Relaxed structures: TaRu2Ge

The outermost plane of Ru on both faces of a (100) film of TaRu2Ge was replaced by Fe, Cu or Os. The film has 16 atoms in its cell. They relaxed, at the in-plane lattice that an earlier step gave it.

A (100) film of TaRu2Ge, about 8 Å thick (on the ordered crystal's own axes), relaxed in PBEsol (Quantum ESPRESSO):
16
Lattice="6.7908 0 0 0 4.13 0 0 0 19.1951" pbc="T T F"
Ge 0 2.065 6.356
Ta 3.395 2.065 6.498
Ru 1.671 0 6.574
Ru 5.12 0 6.574
Ta 0 0 8.527
Ge 3.395 0 8.542
Ru 1.766 2.065 8.547
Ru 5.024 2.065 8.547
Ru 1.629 0 10.648
Ru 5.162 0 10.648
Ge 0 2.065 10.653
Ta 3.395 2.065 10.668
Ru 1.724 2.065 12.621
Ru 5.066 2.065 12.621
Ta 0 0 12.698
Ge 3.395 0 12.839

A (100) film of TaRu2Ge, about 8 Å thick (on the ordered crystal's own axes), relaxed in r2SCAN (our DFT code):
16
Lattice="6.7908 0 0 0 4.13 0 0 0 19.1951" pbc="T T F"
Ge 0 2.065 6.294
Ru 1.654 0 6.539
Ru 5.137 0 6.539
Ta 3.395 2.065 6.466
Ta 0 0 8.52
Ge 3.395 0 8.521
Ru 1.774 2.065 8.536
Ru 5.017 2.065 8.536
Ru 1.621 0 10.659
Ru 5.17 0 10.659
Ge 0 2.065 10.674
Ta 3.395 2.065 10.675
Ta 0 0 12.729
Ru 1.742 2.065 12.656
Ru 5.049 2.065 12.656
Ge 3.395 0 12.901

A (100) film of TaRu2Ge, about 8 Å thick (on the ordered crystal's own axes), with Fe for the outermost Ru, spin-polarized, relaxed in PBEsol (Quantum ESPRESSO):
16
Lattice="6.7908 0 0 0 4.13 0 0 0 19.485" pbc="T T F"
Ge 0 2.065 6.663
Ta 3.395 2.065 6.727
Fe 1.754 0 6.838
Fe 5.036 0 6.838
Ta 0 0 8.641
Ge 3.395 0 8.701
Ru 1.75 2.065 8.704
Ru 5.041 2.065 8.704
Ru 1.646 0 10.781
Ru 5.145 0 10.781
Ge 0 2.065 10.784
Ta 3.395 2.065 10.844
Fe 1.641 2.065 12.647
Fe 5.15 2.065 12.647
Ta 0 0 12.758
Ge 3.395 0 12.822

A (100) film of TaRu2Ge, about 8 Å thick (on the ordered crystal's own axes), with Fe for the outermost Ru, spin-polarized, relaxed in r2SCAN (our DFT code) (doubtful):
16
Lattice="6.7908 0 0 0 4.13 0 0 0 19.485" pbc="T T F"
Ge 0 2.065 6.598
Fe 1.691 0 6.715
Fe 5.099 0 6.715
Ta 3.395 2.065 6.666
Ta 0 0 8.662
Ge 3.395 0 8.662
Ru 1.765 2.065 8.694
Ru 5.026 2.065 8.694
Ru 1.63 0 10.791
Ru 5.16 0 10.791
Ge 0 2.065 10.823
Ta 3.395 2.065 10.823
Ta 0 0 12.819
Fe 1.704 2.065 12.77
Fe 5.087 2.065 12.77
Ge 3.395 0 12.887

A (100) film of TaRu2Ge, about 8 Å thick (on the ordered crystal's own axes), with Cu for the outermost Ru, relaxed in PBEsol (Quantum ESPRESSO):
16
Lattice="6.7908 0 0 0 4.13 0 0 0 19.485" pbc="T T F"
Ge 0 2.065 6.671
Ta 3.395 2.065 6.671
Cu 1.77 0 6.751
Cu 5.021 0 6.751
Ta 0 0 8.678
Ru 1.88 2.065 8.669
Ru 4.91 2.065 8.669
Ge 3.395 0 8.845
Ge 0 2.065 10.64
Ru 1.515 0 10.816
Ru 5.276 0 10.816
Ta 3.395 2.065 10.807
Cu 1.625 2.065 12.734
Cu 5.165 2.065 12.734
Ta 0 0 12.814
Ge 3.395 0 12.814

A (100) film of TaRu2Ge, about 8 Å thick (on the ordered crystal's own axes), with Cu for the outermost Ru, relaxed in r2SCAN (our DFT code):
16
Lattice="6.7908 0 0 0 4.13 0 0 0 19.485" pbc="T T F"
Ge 0 2.065 6.64
Ta 3.395 2.065 6.622
Cu 1.742 0 6.718
Cu 5.049 0 6.718
Ta 0 0 8.681
Ru 1.889 2.065 8.656
Ru 4.902 2.065 8.656
Ge 3.395 0 8.814
Ge 0 2.065 10.671
Ru 1.506 0 10.829
Ru 5.285 0 10.829
Ta 3.395 2.065 10.804
Ge 3.395 0 12.845
Cu 1.653 2.065 12.767
Cu 5.137 2.065 12.767
Ta 0 0 12.863

A (100) film of TaRu2Ge, about 8 Å thick (on the ordered crystal's own axes), with Os for the outermost Ru, relaxed in PBEsol (Quantum ESPRESSO):
16
Lattice="6.7908 0 0 0 4.13 0 0 0 19.485" pbc="T T F"
Ge 0 2.065 6.316
Ta 3.395 2.065 6.609
Os 1.585 0 6.688
Os 5.205 0 6.688
Ta 0 0 8.706
Ge 3.395 0 8.661
Ru 1.765 2.065 8.676
Ru 5.025 2.065 8.676
Ru 1.63 0 10.809
Ru 5.161 0 10.809
Ge 0 2.065 10.824
Ta 3.395 2.065 10.779
Os 1.81 2.065 12.797
Os 4.981 2.065 12.797
Ta 0 0 12.876
Ge 3.395 0 13.169

A (100) film of TaRu2Ge, about 8 Å thick (on the ordered crystal's own axes), with Os for the outermost Ru, relaxed in r2SCAN (our DFT code):
16
Lattice="6.7908 0 0 0 4.13 0 0 0 19.485" pbc="T T F"
Ge 0 2.065 6.263
Ta 3.395 2.065 6.576
Os 1.579 0 6.657
Os 5.211 0 6.657
Ge 3.395 0 8.641
Ta 0 0 8.689
Ru 1.776 2.065 8.667
Ru 5.015 2.065 8.667
Ru 1.62 0 10.818
Ru 5.171 0 10.818
Ge 0 2.065 10.844
Ta 3.395 2.065 10.796
Os 1.816 2.065 12.828
Os 4.975 2.065 12.828
Ta 0 0 12.909
Ge 3.395 0 13.222
